Relaxed structures: Co3S4

Biaxial strain was applied to Co3S4 in the (001) plane. Positive strain is tensile. The atoms and the rest of the lattice relaxed, so that the only stress is the imposed one.

Co3S4 (Fd-3m), -2% biaxial strain in the (001) plane, relaxed in PBE (VASP):
{"group": "I4_1/amd", "origin": 2, "cell": {"a": 6.436, "c": 9.466}, "sites": [["Co", "4b", 0, 0.25, 0.375], ["Co", "8c", 0, 0, 0], ["S", "16h", 0, 0.0095, 0.7616]]}

Co3S4 (Fd-3m), -1% biaxial strain in the (001) plane, relaxed in PBE (VASP):
{"group": "I4_1/amd", "origin": 2, "cell": {"a": 6.502, "c": 9.379}, "sites": [["Co", "4b", 0, 0.25, 0.375], ["Co", "8c", 0, 0, 0], ["S", "16h", 0, 0.0119, 0.7595]]}

Co3S4 (Fd-3m), +1% biaxial strain in the (001) plane, relaxed in PBE (VASP):
{"group": "I4_1/amd", "origin": 2, "cell": {"a": 6.633, "c": 9.191}, "sites": [["Co", "4b", 0, 0.25, 0.375], ["Co", "8c", 0, 0, 0], ["S", "16h", 0, 0.0171, 0.7548]]}

Co3S4 (Fd-3m), +2% biaxial strain in the (001) plane, relaxed in PBE (VASP):
{"group": "I4_1/amd", "origin": 2, "cell": {"a": 6.699, "c": 9.088}, "sites": [["Co", "4b", 0, 0.25, 0.375], ["Co", "8c", 0, 0, 0], ["S", "16h", 0, 0.0199, 0.7523]]}

Co3S4 (Fd-3m), +2% biaxial strain in the (001) plane, other dimensions held, relaxed in PBE (VASP):
{"group": "I4_1/amd", "origin": 2, "cell": {"a": 6.699, "c": 9.288}, "sites": [["Co", "4b", 0, 0.25, 0.375], ["Co", "8c", 0, 0, 0], ["S", "16h", 0, 0.0175, 0.7554]]}
